Relaxed structures: Ba5La3S8

In Ba5La3S8, one Ba atom in 10 (site 2 of 3) was replaced by Sr or Cs. All runs used one cell of 32 atoms, in which the atoms and the lattice relaxed.

Sr substituting for Ba (site 2 of 3) in Ba5La3S8 (R-3m), 1 in 10, relaxed in r2SCAN:
{"group": "R-3m", "cell": {"a": 8.692, "c": 43.025}, "sites": [["Ba", "3b", 0, 0, 0.5], ["Ba", "6c", 0, 0, 0.2515], ["Ba", "9d", 0, 0.5, 0.5], ["Ba", "9e", 0, 0.5, 0], ["La", "18h", 0.0005, 0.5003, 0.7496], ["S", "6c", 0, 0, 0.1208], ["S", "6c", 0, 0, 0.3789], ["S", "18h", 0.011, 0.5055, 0.1214], ["S", "18h", 0.021, 0.5105, 0.6234], ["Sr", "3a", 0, 0, 0]]}

Sr substituting for Ba (site 2 of 3) in Ba5La3S8 (R-3m), 1 in 10, relaxed in PBEsol:
{"group": "R-3m", "cell": {"a": 8.564, "c": 42.398}, "sites": [["Ba", "3a", 0, 0, 0], ["Ba", "6c", 0, 0, 0.2484], ["Ba", "9d", 0, 0.5, 0.5], ["Ba", "9e", 0, 0.5, 0], ["La", "18h", 0.0005, 0.5003, 0.2496], ["S", "6c", 0, 0, 0.1211], ["S", "6c", 0, 0, 0.3792], ["S", "18h", 0.011, 0.5055, 0.6214], ["S", "18h", 0.0208, 0.5104, 0.1234], ["Sr", "3b", 0, 0, 0.5]]}

Cs substituting for Ba (site 2 of 3) in Ba5La3S8 (R-3m), 1 in 10, relaxed in r2SCAN:
{"group": "R-3m", "cell": {"a": 8.733, "c": 43.758}, "sites": [["Ba", "3b", 0, 0, 0.5], ["Ba", "6c", 0, 0, 0.2475], ["Ba", "9d", 0, 0.5, 0.5], ["Ba", "9e", 0, 0.5, 0], ["Cs", "3a", 0, 0, 0], ["La", "18h", 0.0012, 0.5006, 0.7503], ["S", "6c", 0, 0, 0.1211], ["S", "6c", 0, 0, 0.3791], ["S", "18h", 0.0022, 0.5011, 0.6192], ["S", "18h", 0.0165, 0.5082, 0.1223]]}

Cs substituting for Ba (site 2 of 3) in Ba5La3S8 (R-3m), 1 in 10, relaxed in PBEsol:
{"group": "R-3m", "cell": {"a": 8.604, "c": 43.105}, "sites": [["Ba", "3b", 0, 0, 0.5], ["Ba", "6c", 0, 0, 0.2475], ["Ba", "9d", 0, 0.5, 0.5], ["Ba", "9e", 0, 0.5, 0], ["Cs", "3a", 0, 0, 0], ["La", "18h", 0.001, 0.5005, 0.7503], ["S", "6c", 0, 0, 0.1211], ["S", "6c", 0, 0, 0.3791], ["S", "18h", 0.0024, 0.5012, 0.6193], ["S", "18h", 0.0166, 0.5083, 0.1223]]}
